Relaxed structures: LaRh2SbAs

Films of LaRh2SbAs with (100) faces were cut to different thicknesses. Each has the bulk's composition, and bare surfaces. Indices refer to the conventional cell of the ordered crystal (P4/nmm). The in-plane lattice was held at the bulk's, and all atoms relaxed.

LaRh2SbAs (P4/nmm), relaxed in PBEsol (GPAW):
{"group": "P4/nmm", "origin": 2, "cell": {"a": 4.418, "c": 10.148}, "sites": [["As", "2b", 0.25, 0.75, 0.5], ["La", "2c", 0.25, 0.25, 0.7332], ["Rh", "2a", 0.25, 0.75, 0], ["Rh", "2c", 0.25, 0.25, 0.395], ["Sb", "2c", 0.25, 0.25, 0.1404]]}

The (100) surface of LaRh2SbAs (P4/nmm), 4.4 Å film, relaxed in r2SCAN (VASP):
10
Lattice="4.4636 0 0 0 10.1487 0 0 0 15.2043" pbc="T T F"
As 2.232 4.938 6.03
Sb 0 1.56 6.252
La 0 7.54 6.719
Rh 2.232 0.396 6.986
Rh 0 4.242 7.016
Rh 2.232 5.906 8.188
Rh 0 9.753 8.218
La 2.232 2.609 8.485
Sb 2.232 8.589 8.952
As 0 5.211 9.174

The (100) surface of LaRh2SbAs (P4/nmm), 4.4 Å film, relaxed in PBEsol (GPAW):
10
Lattice="4.4177 0 0 0 10.1479 0 0 0 15.2043" pbc="T T F"
As 2.209 4.939 6.017
Sb 0 1.592 6.278
La 0 7.504 6.72
Rh 2.209 0.39 6.99
Rh 0 4.255 7.01
Rh 2.209 5.893 8.195
Rh 0 9.758 8.214
La 2.209 2.644 8.484
Sb 2.209 8.556 8.927
As 0 5.209 9.188

The (100) surface of LaRh2SbAs (P4/nmm), 6.6 Å film, relaxed in r2SCAN (VASP):
15
Lattice="4.4636 0 0 0 10.1487 0 0 0 17.4086" pbc="T T F"
As 2.232 5.174 6.268
Sb 0 1.325 6.394
La 0 7.396 6.535
Rh 0 4.089 6.601
Rh 2.232 0.098 6.758
La 2.232 2.607 8.704
As 0 5.135 8.704
Rh 2.232 6.062 8.704
Sb 2.232 8.659 8.704
Rh 0 10.079 8.704
Rh 2.232 0.098 10.65
Rh 0 4.089 10.808
La 0 7.396 10.873
Sb 0 1.325 11.015
As 2.232 5.174 11.141

The (100) surface of LaRh2SbAs (P4/nmm), 6.6 Å film, relaxed in PBEsol (GPAW):
15
Lattice="4.4177 0 0 0 10.1479 0 0 0 17.4086" pbc="T T F"
As 2.209 5.178 6.281
Sb 0 1.364 6.423
Rh 0 4.065 6.587
La 0 7.387 6.585
Rh 2.209 0.109 6.783
La 2.209 2.613 8.704
As 0 5.093 8.704
Rh 2.209 6.053 8.704
Sb 2.209 8.639 8.704
Rh 0 10.097 8.704
Rh 2.209 0.109 10.626
Rh 0 4.065 10.821
La 0 7.387 10.824
Sb 0 1.364 10.986
As 2.209 5.178 11.128

The (100) surface of LaRh2SbAs (P4/nmm), 8.8 Å film, relaxed in r2SCAN (VASP):
20
Lattice="4.4636 0 0 0 10.1487 0 0 0 19.6129" pbc="T T F"
Sb 0 1.261 6.325
As 2.232 5.204 6.263
Rh 0 4.098 6.52
La 0 7.456 6.643
Rh 2.232 0.075 6.812
La 2.232 2.717 8.451
As 0 5.107 8.672
Rh 2.232 6.099 8.699
Rh 0 10.095 8.675
Sb 2.232 8.696 8.857
Sb 0 1.453 10.756
Rh 2.232 0.054 10.938
Rh 0 4.049 10.914
As 2.232 5.041 10.94
La 0 7.432 11.161
Rh 0 10.073 12.801
La 2.232 2.693 12.97
Rh 2.232 6.05 13.093
Sb 2.232 8.888 13.288
As 0 4.945 13.35

The (100) surface of LaRh2SbAs (P4/nmm), 8.8 Å film, relaxed in PBEsol (GPAW):
20
Lattice="4.4177 0 0 0 10.1479 0 0 0 19.6129" pbc="T T F"
As 2.209 5.198 6.3
Sb 0 1.298 6.358
Rh 0 4.066 6.533
La 0 7.467 6.697
Rh 2.209 0.078 6.832
La 2.209 2.706 8.486
As 0 5.093 8.683
Rh 2.209 6.109 8.699
Rh 0 10.098 8.677
Sb 2.209 8.687 8.868
Sb 0 1.461 10.745
Rh 2.209 0.05 10.935
Rh 0 4.039 10.914
As 2.209 5.055 10.93
La 0 7.442 11.127
Rh 0 10.07 12.781
La 2.209 2.681 12.915
Rh 2.209 6.082 13.08
As 0 4.95 13.313
Sb 2.209 8.85 13.255
